MgZnAl4S8 (F-43m)

This crystal was derived from ZnAl2S4 (Fd-3m) by replacing 50% of the Zn by Mg in an ordered pattern.

Method
The geometry is from PBEsol (VASP, 450 eV cutoff) under symmetry constraints. Single-point runs followed with the hybrid HSE06 (VASP) and TPSS (Quantum ESPRESSO). Values from the machine-learned potential MACE-MPA-0 follow a separate relaxation.

Computing times, on virtual CPUs of a shared server
Method | k-points | One run
PBEsol (VASP) | 4×4×4 | not given
TPSS (Quantum ESPRESSO) | 4×4×4 | 4.5 min on 8 CPUs
HSE06 (VASP) | 3×3×3 | not given
MACE-MPA-0 | n/a | under 1 s on 1 CPU
One run is the wall time to compute the 14-atom cell from scratch, at fixed geometry with those k-points, plus any analysis of its bands, orbitals and charges, which differs between methods.

The HSE06 k-mesh misses a band edge, which was reached by a step of 0.09 eV along the PBEsol bands. The formation energy's elemental references include the S8 molecule.

Structure
Cubic, F-43m (No. 216), with a = 10.065 Å
Al 16e (0.1246, 0.1246, 0.3754)
S 16e (0.1134, 0.1134, 0.6134), 16e (0.1345, 0.1345, 0.1345)
Mg 4d (1/4, 1/4, 3/4)
Zn 4a (0, 0, 0)

Mg has 4 S at 2.38 Å; Al has 6 S at 2.40 to 2.43 Å; Zn has 4 S at 2.34 Å.

Properties
Property | Method and value
Band gap (eV) | PBEsol gives 2.41, HSE06 gives 3.46, TPSS gives 2.80
Formation energy (eV/atom) | PBEsol gives −1.149, MACE-MPA-0 gives −1.104
Volume per atom (Å³) | PBEsol gives 18.21, MACE-MPA-0 gives 18.74
Mean static permittivity | PBEsol gives 10.8
Bulk modulus (GPa) | PBEsol gives 89, MACE-MPA-0 gives 91
Harmonic-mean electron mass (m_e) | PBEsol gives 0.404
Long-wavelength refractive index | PBEsol gives 2.47
Shear modulus (GPa) | PBEsol gives 40, MACE-MPA-0 gives 40

In PBEsol the gap is nearly direct; the valence edge is mainly S p; the conduction edge is mainly Al s and S p.

Stability
At 0 K, PBEsol finds no imaginary vibration at the zone centre.